Relaxed structures: Sr2AuZn3

In Sr2AuZn3, one Zn atom in 18 (site 2 of 2) was replaced by Ga or Cd. All runs used one cell of 36 atoms, in which the atoms and the lattice relaxed.

Sr2AuZn3 (Fmmm), relaxed in r2SCAN:
{"group": "Fmmm", "cell": {"a": 8.569, "b": 9.018, "c": 15.562}, "sites": [["Au", "8i", 0, 0, 0.3329], ["Sr", "8f", 0.25, 0.25, 0.25], ["Sr", "8g", 0.2434, 0, 0.5], ["Zn", "8i", 0, 0, 0.1643], ["Zn", "16m", 0, 0.2463, 0.0824]]}

Sr2AuZn3 (Fmmm), relaxed in PBEsol:
{"group": "Fmmm", "cell": {"a": 8.338, "b": 8.979, "c": 15.487}, "sites": [["Au", "8i", 0, 0, 0.1668], ["Sr", "8f", 0.25, 0.25, 0.25], ["Sr", "8g", 0.2446, 0, 0], ["Zn", "8i", 0, 0, 0.3353], ["Zn", "16m", 0, 0.2469, 0.4175]]}

Sr2AuZn3 (Fmmm), relaxed in r2SCAN+D3(BJ)-ATM:
{"group": "Fmmm", "cell": {"a": 8.462, "b": 8.993, "c": 15.525}, "sites": [["Au", "8i", 0, 0, 0.1671], ["Sr", "8f", 0.25, 0.25, 0.25], ["Sr", "8g", 0.2438, 0, 0], ["Zn", "8i", 0, 0, 0.3358], ["Zn", "16m", 0, 0.2463, 0.4176]]}

Sr2AuZn3 (Fmmm), relaxed in HSEsol:
{"group": "Fmmm", "cell": {"a": 8.383, "b": 9.08, "c": 15.635}, "sites": [["Au", "8i", 0, 0, 0.1666], ["Sr", "8f", 0.25, 0.25, 0.25], ["Sr", "8g", 0.2449, 0, 0], ["Zn", "8i", 0, 0, 0.3343], ["Zn", "16m", 0, 0.2483, 0.417]]}

Sr2AuZn3 (Fmmm), relaxed in HSE06:
{"group": "Fmmm", "cell": {"a": 8.517, "b": 9.21, "c": 15.869}, "sites": [["Au", "8i", 0, 0, 0.1667], ["Sr", "8f", 0.25, 0.25, 0.25], ["Sr", "8g", 0.2446, 0, 0], ["Zn", "8i", 0, 0, 0.3341], ["Zn", "16m", 0, 0.2485, 0.4168]]}

Ga substituting for Zn (site 2 of 2) in Sr2AuZn3 (Fmmm), 1 in 18, relaxed in r2SCAN:
36
Lattice="0 9.0229 -0.0094 0 -4.5196 7.8005 12.8183 4.5115 -0.0047" pbc="T T T"
Sr 10.735 4.508 -0.003
Sr 10.629 9.02 -0.007
Zn 4.273 2.223 1.25
Zn 8.551 2.284 1.29
Zn -0.001 6.733 1.28
Zn 8.546 6.733 1.28
Zn 4.273 6.8 1.277
Zn 12.813 6.795 1.286
Au -0.001 -0.001 2.607
Zn 4.273 0.019 2.578
Zn -0.001 4.506 2.559
Au 4.273 4.51 2.6
Zn 8.546 4.506 2.559
Au 8.546 9.021 2.598
Sr 10.684 2.25 3.894
Sr 2.157 2.259 3.894
Sr 6.389 2.259 3.894
Sr 2.129 6.761 3.897
Sr 6.416 6.761 3.897
Sr 10.68 6.761 3.89
Au 4.273 -0.021 5.2
Zn 8.548 -0.002 5.229
Zn 4.273 4.537 5.247
Au 8.557 4.499 5.185
Zn 12.816 4.509 5.224
Au 12.807 9.01 5.18
Zn 0 2.215 6.507
Zn 8.546 2.215 6.507
Zn 4.273 2.281 6.482
Zn 12.813 2.277 6.508
Ga 4.273 6.727 6.505
Zn 8.551 6.788 6.503
Sr 2.184 -0.013 7.794
Sr 6.361 -0.013 7.794
Sr 2.067 4.504 7.789
Sr 6.478 4.504 7.789

Ga substituting for Zn (site 2 of 2) in Sr2AuZn3 (Fmmm), 1 in 18, relaxed in PBEsol:
36
Lattice="0 8.993 -0.0049 0 -4.5007 7.7672 12.4421 4.4965 -0.0024" pbc="T T T"
Sr 2.111 4.498 0.001
Sr 6.184 4.498 0.001
Sr 2.022 8.989 -0.003
Sr 6.273 8.989 -0.003
Zn 4.147 2.226 1.258
Zn -0.001 2.271 1.285
Zn 8.296 2.271 1.285
Zn 8.299 6.717 1.279
Zn 4.147 6.774 1.276
Zn 12.438 11.213 1.276
Zn 4.147 0.018 2.572
Au 4.147 4.496 2.59
Zn 8.299 4.492 2.557
Au 12.438 4.496 2.589
Au 8.298 8.992 2.586
Zn 12.438 8.989 2.555
Sr 10.369 2.243 3.883
Sr 2.091 2.253 3.88
Sr 6.204 2.253 3.88
Sr 2.069 6.739 3.878
Sr 6.225 6.739 3.878
Sr 10.368 6.74 3.881
Zn 0.006 -0.001 5.202
Au 4.147 -0.015 5.182
Zn 8.289 -0.001 5.202
Zn 4.147 4.517 5.216
Au 8.301 4.487 5.17
Au 12.436 8.984 5.168
Zn 0.017 -2.23 6.484
Zn 0.004 2.216 6.482
Zn 8.29 2.216 6.482
Zn 4.147 2.272 6.462
Ga 4.147 6.72 6.482
Zn 8.278 6.763 6.479
Sr 10.409 -0.008 7.762
Sr 10.327 4.489 7.759

Ga substituting for Zn (site 2 of 2) in Sr2AuZn3 (Fmmm), 1 in 18, relaxed in r2SCAN+D3(BJ)-ATM:
36
Lattice="0 9.0011 -0.0107 0 -4.5098 7.7826 12.6522 4.5005 -0.0053" pbc="T T T"
Sr 10.593 4.497 -0.002
Sr 10.494 8.998 -0.007
Zn 4.217 2.218 1.25
Zn -0.001 2.279 1.285
Zn 8.436 2.279 1.285
Zn 0.001 6.716 1.274
Zn 8.434 6.716 1.274
Zn 4.217 6.785 1.272
Au 0.001 -0.002 2.601
Zn 4.217 0.018 2.569
Zn 0.003 4.495 2.551
Au 4.217 4.499 2.594
Zn 8.432 4.495 2.551
Au 8.434 9 2.59
Sr 10.545 2.243 3.883
Sr 2.128 2.252 3.886
Sr 6.307 2.252 3.886
Sr 2.103 6.745 3.886
Sr 6.332 6.745 3.886
Sr 10.542 6.744 3.877
Au 4.217 -0.021 5.186
Zn 8.441 -0.004 5.219
Zn 4.217 4.522 5.232
Au 8.447 4.487 5.171
Zn 12.646 4.497 5.213
Au 12.64 8.988 5.166
Zn 8.437 2.208 6.492
Zn 4.217 2.276 6.47
Zn 12.649 2.271 6.493
Ga 4.217 6.71 6.491
Zn 12.65 6.709 6.487
Zn 8.439 6.771 6.487
Sr 2.154 -0.012 7.775
Sr 6.28 -0.012 7.775
Sr 2.045 4.49 7.77
Sr 6.39 4.49 7.77

Ga substituting for Zn (site 2 of 2) in Sr2AuZn3 (Fmmm), 1 in 18, relaxed in HSE06:
36
Lattice="0 9.1973 -0.0079 0 -4.6055 7.9496 12.7621 4.5987 -0.004" pbc="T T T"
Sr 10.678 4.595 -0.001
Sr 10.592 9.194 -0.005
Zn 0 2.308 1.327
Zn 4.254 2.288 1.271
Zn 8.508 2.308 1.327
Zn 0.004 6.883 1.316
Zn 4.254 6.909 1.314
Zn 8.504 6.883 1.316
Zn 0.003 4.595 2.632
Zn 8.506 4.595 2.632
Au 8.507 9.196 2.643
Au 0.001 -0.001 2.651
Zn 4.254 0.027 2.657
Au 4.254 4.593 2.651
Sr 2.149 2.306 3.969
Sr 6.359 2.306 3.969
Sr 10.636 2.295 3.968
Sr 2.122 6.892 3.978
Sr 6.386 6.892 3.978
Sr 10.634 6.893 3.964
Zn -0.001 0.001 5.304
Au 4.254 -0.035 5.312
Zn 8.509 0.001 5.304
Zn 4.254 4.638 5.332
Au 8.52 4.586 5.289
Au 12.75 9.184 5.285
Zn -0.001 -2.298 6.626
Zn 0.004 2.279 6.623
Zn 4.254 2.303 6.59
Zn 8.504 2.279 6.623
Ga 4.254 6.878 6.627
Zn 8.509 6.9 6.618
Sr 2.164 -0.015 7.942
Sr 6.344 -0.015 7.942
Sr 2.071 4.593 7.938
Sr 6.437 4.593 7.938

Cd substituting for Zn (site 2 of 2) in Sr2AuZn3 (Fmmm), 1 in 18, relaxed in r2SCAN:
36
Lattice="0 9.067 -0.0021 0 -4.5354 7.8173 12.8366 4.5335 -0.0011" pbc="T T T"
Sr 2.176 4.565 0.017
Sr 6.381 4.565 0.017
Sr 2.058 9.04 0.017
Sr 6.5 9.04 0.017
Zn 8.569 2.297 1.287
Zn 4.279 6.84 1.287
Zn 8.588 6.766 1.288
Zn 12.826 6.83 1.286
Zn 12.807 11.299 1.287
Zn 4.279 2.244 1.395
Zn 8.576 4.531 2.57
Au 12.818 4.532 2.611
Au 4.279 4.558 2.597
Zn 4.279 9.057 2.553
Au 8.576 9.065 2.61
Zn 12.818 9.064 2.569
Sr 2.111 2.261 3.911
Sr 6.447 2.261 3.911
Sr 10.699 2.263 3.914
Sr 2.119 6.802 3.871
Sr 6.439 6.802 3.871
Sr 10.696 6.797 3.913
Zn 8.56 -0.006 5.247
Au 4.279 0.101 5.152
Zn 4.279 4.442 5.187
Au 8.562 4.531 5.203
Zn 12.834 4.527 5.246
Au 12.832 9.065 5.202
Zn 0.019 -2.239 6.527
Zn 8.572 2.232 6.526
Zn 4.279 2.308 6.547
Cd 4.279 6.747 6.534
Zn 8.539 6.828 6.525
Zn 12.822 6.765 6.525
Sr 10.753 -0.003 7.808
Sr 10.641 4.531 7.807

Cd substituting for Zn (site 2 of 2) in Sr2AuZn3 (Fmmm), 1 in 18, relaxed in PBEsol:
36
Lattice="0 9.0294 -0.0039 0 -4.5181 7.7827 12.4775 4.5147 -0.002" pbc="T T T"
Sr 2.104 4.547 0.017
Sr 6.214 4.547 0.017
Sr 2.01 9 0.018
Sr 6.309 9 0.018
Zn 8.332 2.281 1.283
Zn 8.354 6.743 1.283
Zn 4.159 6.806 1.281
Zn 12.464 6.796 1.281
Zn 12.442 11.258 1.281
Zn 4.159 2.237 1.383
Zn 4.159 9.02 2.546
Au 4.159 4.538 2.58
Zn 8.343 4.511 2.564
Au 12.455 4.513 2.593
Au 8.341 9.028 2.591
Zn 12.453 9.026 2.562
Sr 2.053 2.252 3.89
Sr 6.265 2.252 3.89
Sr 10.4 2.252 3.899
Sr 2.06 6.773 3.85
Sr 6.258 6.773 3.85
Sr 10.396 6.767 3.897
Au 4.159 0.095 5.135
Zn 0.001 -0.007 5.216
Zn 8.317 -0.007 5.216
Zn 4.159 4.428 5.162
Au 8.32 4.511 5.184
Au 12.476 9.026 5.182
Zn 0.023 -2.236 6.496
Zn 8.332 2.227 6.494
Zn 4.159 2.292 6.514
Cd 4.159 6.723 6.502
Zn 12.464 6.742 6.492
Zn 8.295 6.793 6.492
Sr 10.44 -0.005 7.769
Sr 10.356 4.51 7.767

Cd substituting for Zn (site 2 of 2) in Sr2AuZn3 (Fmmm), 1 in 18, relaxed in r2SCAN+D3(BJ)-ATM:
36
Lattice="0 9.0437 -0.0024 0 -4.524 7.8011 12.6684 4.5219 -0.0012" pbc="T T T"
Sr 2.144 4.553 0.018
Sr 6.301 4.553 0.018
Sr 2.033 9.016 0.018
Sr 6.412 9.016 0.018
Zn 8.459 2.291 1.283
Zn 8.479 6.748 1.285
Zn 4.223 6.822 1.283
Zn 12.655 6.813 1.282
Zn 12.635 11.27 1.283
Zn 4.223 2.236 1.389
Zn 4.223 9.034 2.547
Au 4.223 4.545 2.592
Zn 8.47 4.519 2.563
Au 12.646 4.521 2.605
Au 8.468 9.042 2.604
Zn 12.644 9.041 2.562
Sr 2.082 2.257 3.901
Sr 6.363 2.257 3.901
Sr 10.559 2.257 3.908
Sr 2.091 6.784 3.862
Sr 6.354 6.784 3.862
Sr 10.555 6.779 3.907
Au 4.223 0.099 5.141
Zn 0 -0.006 5.237
Zn 8.445 -0.006 5.237
Zn 4.223 4.431 5.179
Au 8.448 4.52 5.192
Au 12.666 9.042 5.191
Zn 0.021 -2.233 6.514
Zn 8.46 2.226 6.513
Zn 4.223 2.3 6.534
Cd 4.223 6.73 6.52
Zn 12.654 6.747 6.512
Zn 8.425 6.811 6.512
Sr 10.609 -0.003 7.789
Sr 10.505 4.519 7.788

Cd substituting for Zn (site 2 of 2) in Sr2AuZn3 (Fmmm), 1 in 18, relaxed in HSEsol:
36
Lattice="0 9.1236 -0.0071 0 -4.568 7.8587 12.5536 4.5618 -0.0036" pbc="T T T"
Sr 2.117 4.593 0.017
Sr 6.252 4.593 0.017
Sr 2.025 9.096 0.015
Sr 6.344 9.096 0.015
Zn 8.382 2.291 1.302
Zn 8.404 6.825 1.301
Zn 4.185 6.866 1.298
Zn 12.54 6.853 1.299
Zn 12.518 11.387 1.298
Zn 4.185 2.274 1.394
Au 4.185 4.585 2.6
Zn 8.393 4.557 2.602
Au 12.532 4.559 2.614
Zn 4.185 9.117 2.581
Au 8.39 9.121 2.611
Zn 12.529 9.119 2.599
Sr 2.069 2.274 3.927
Sr 6.3 2.274 3.927
Sr 10.463 2.274 3.937
Sr 2.074 6.842 3.885
Sr 6.295 6.842 3.885
Sr 10.46 6.836 3.933
Au 4.185 0.09 5.189
Zn 4.185 4.482 5.197
Au -0.001 4.555 5.234
Au 8.37 4.555 5.234
Zn 0.003 -0.01 5.25
Zn 8.366 -0.01 5.25
Zn 8.379 2.26 6.548
Zn 8.344 6.849 6.544
Zn 12.543 6.821 6.544
Zn 0.025 -2.275 6.551
Zn 4.185 2.305 6.566
Cd 4.185 6.801 6.556
Sr 10.502 -0.008 7.842
Sr 10.421 4.554 7.839

Cd substituting for Zn (site 2 of 2) in Sr2AuZn3 (Fmmm), 1 in 18, relaxed in HSE06:
36
Lattice="0 9.2519 -0.0051 0 -4.6304 7.9748 12.7583 4.626 -0.0026" pbc="T T T"
Sr 2.153 4.659 0.019
Sr 6.353 4.659 0.019
Sr 2.056 9.224 0.017
Sr 6.45 9.224 0.017
Zn 8.518 2.321 1.324
Zn 8.54 6.924 1.323
Zn 12.746 6.947 1.321
Zn 4.253 6.96 1.32
Zn 12.724 11.55 1.321
Zn 4.253 2.31 1.417
Zn 8.53 4.621 2.645
Au 4.253 4.65 2.641
Zn 4.253 9.245 2.624
Zn 12.734 9.247 2.642
Au 12.738 4.623 2.656
Au 8.526 9.249 2.653
Sr 2.107 6.938 3.944
Sr 6.398 6.938 3.944
Sr 2.103 2.307 3.987
Sr 6.403 2.307 3.987
Sr 10.633 2.307 3.995
Sr 10.631 6.933 3.993
Zn 0.003 -0.009 5.326
Zn 8.503 -0.009 5.326
Au 4.253 0.094 5.264
Zn 4.253 4.547 5.272
Au 8.507 4.62 5.312
Au 12.756 9.246 5.31
Zn 0.023 -2.308 6.647
Zn 8.517 2.295 6.644
Zn 8.483 6.944 6.642
Zn 12.747 6.921 6.642
Zn 4.253 2.336 6.663
Cd 4.253 6.901 6.654
Sr 10.676 -0.006 7.96
Sr 10.588 4.62 7.958
